Relaxed structures: NiO

In NiO, one Ni atom in 14 was replaced by Fe, Cu or Ga. All runs used one cell of 28 atoms, in which the atoms and the lattice relaxed.

Ga substituting for Ni in NiO (R-3m), 1 in 14, spin-polarized, relaxed in PBE (Quantum ESPRESSO):
{"group": "R-3", "cell": {"a": 7.884, "c": 14.525}, "sites": [["Ga", "3a", 0, 0, 0], ["Ni", "3b", 0, 0, 0.5], ["Ni", "18f", 0.0456, 0.2357, 0.6666], ["Ni", "18f", 0.0492, 0.2398, 0.1678], ["O", "6c", 0, 0, 0.2501], ["O", "18f", 0.0471, 0.238, 0.4168], ["O", "18f", 0.0478, 0.2308, 0.9193]]}
